Relaxed structures: FeCo2

Superlattices of FeCo2 and FeNi2 were built with (11-20) interfaces. Each has n planes of Co and then n of Ni, and n was varied. Each stands free: its atoms and lattice relaxed, so the two kinds of layer share one in-plane lattice. The two pure crystals are given unstrained, in the same structure.

FeCo2 (P-6m2), spin-polarized, relaxed in PBE (VASP):
{"group": "P-6m2", "cell": {"a": 2.494, "c": 12.405}, "sites": [["Co", "1a", 0, 0, 0], ["Co", "1d", "1/3", "2/3", 0.5], ["Co", "2h", "1/3", "2/3", 0.1616], ["Fe", "2g", 0, 0, 0.3307]]}

FeCo2 (P-6m2), spin-polarized, relaxed in r2SCAN (VASP):
{"group": "P-6m2", "cell": {"a": 2.471, "c": 12.613}, "sites": [["Co", "1a", 0, 0, 0], ["Co", "1d", "1/3", "2/3", 0.5], ["Co", "2h", "1/3", "2/3", 0.1594], ["Fe", "2g", 0, 0, 0.3292]]}

FeCoNi (Pmm2), 1 + 1 superlattice, spin-polarized, relaxed in PBE (VASP):
{"group": "Pmm2", "cell": {"a": 2.468, "b": 12.317, "c": 4.398}, "sites": [["Co", "1c", 0.5, 0, 0.4957], ["Co", "1d", 0.5, 0.5, 0.1718], ["Co", "2h", 0.5, 0.1633, 0.1735], ["Fe", "2g", 0, 0.3328, 0.9946], ["Fe", "2h", 0.5, 0.3314, 0.4931], ["Ni", "1a", 0, 0, 0.9964], ["Ni", "1b", 0, 0.5, 0.6684], ["Ni", "2g", 0, 0.1646, 0.6727]]}

FeCoNi (Pmm2), 1 + 1 superlattice, spin-polarized, relaxed in r2SCAN (VASP):
{"group": "Pmm2", "cell": {"a": 2.436, "b": 12.264, "c": 4.449}, "sites": [["Co", "1c", 0.5, 0, 0.4978], ["Co", "1d", 0.5, 0.5, 0.1913], ["Co", "2h", 0.5, 0.1619, 0.1834], ["Fe", "2g", 0, 0.332, 0.9747], ["Fe", "2h", 0.5, 0.3302, 0.477], ["Ni", "1a", 0, 0, 0.9965], ["Ni", "1b", 0, 0.5, 0.6812], ["Ni", "2g", 0, 0.1633, 0.6815]]}

FeNi2 (P-6m2), spin-polarized, relaxed in r2SCAN (VASP):
{"group": "P-6m2", "cell": {"a": 2.487, "c": 12.256}, "sites": [["Fe", "2g", 0, 0, 0.3314], ["Ni", "1a", 0, 0, 0], ["Ni", "1d", "1/3", "2/3", 0.5], ["Ni", "2h", "1/3", "2/3", 0.1652]]}
